Relaxed structures: K2Au4CdS4

Biaxial strain was applied to K2Au4CdS4 in the (010) plane. Positive strain is tensile. The atoms and the rest of the lattice relaxed, so that the only stress is the imposed one.

K2Au4CdS4 (Ibam), relaxed in PBE (VASP):
{"group": "Ibam", "cell": {"a": 7.086, "b": 10.904, "c": 14.833}, "sites": [["Au", "8e", 0.25, 0.25, 0.25], ["Au", "8i", 0, 0.5, 0.1376], ["Cd", "4a", 0, 0, 0.25], ["K", "8j", 0.1626, 0.1537, 0], ["S", "16k", 0.2205, 0.1117, 0.3687]]}

K2Au4CdS4 (Ibam), +0.5% biaxial strain in the (010) plane, relaxed in PBE (VASP):
{"group": "Ibam", "cell": {"a": 7.123, "b": 10.82, "c": 14.911}, "sites": [["Au", "8e", 0.25, 0.25, 0.25], ["Au", "8i", 0, 0.5, 0.1378], ["Cd", "4a", 0, 0, 0.25], ["K", "8j", 0.1616, 0.1539, 0], ["S", "16k", 0.2207, 0.1113, 0.3685]]}

K2Au4CdS4 (Ibam), +1% biaxial strain in the (010) plane, relaxed in PBE (VASP):
{"group": "Ibam", "cell": {"a": 7.158, "b": 10.744, "c": 14.985}, "sites": [["Au", "8e", 0.25, 0.25, 0.25], ["Au", "8i", 0, 0.5, 0.138], ["Cd", "4a", 0, 0, 0.25], ["K", "8j", 0.1609, 0.1541, 0], ["S", "16k", 0.2209, 0.1109, 0.3684]]}

K2Au4CdS4 (Ibam), +1.5% biaxial strain in the (010) plane, relaxed in PBE (VASP):
{"group": "Ibam", "cell": {"a": 7.194, "b": 10.664, "c": 15.059}, "sites": [["Au", "8e", 0.25, 0.25, 0.25], ["Au", "8i", 0, 0.5, 0.1381], ["Cd", "4a", 0, 0, 0.25], ["K", "8j", 0.1598, 0.1546, 0], ["S", "16k", 0.2211, 0.1105, 0.3682]]}

K2Au4CdS4 (Ibam), +1.5% biaxial strain in the (010) plane, other dimensions held, relaxed in PBE (VASP):
{"group": "Ibam", "cell": {"a": 7.194, "b": 10.894, "c": 15.059}, "sites": [["Au", "8e", 0.25, 0.25, 0.25], ["Au", "8i", 0, 0.5, 0.1398], ["Cd", "4a", 0, 0, 0.25], ["K", "8j", 0.1625, 0.1543, 0], ["S", "16k", 0.2224, 0.1104, 0.3666]]}
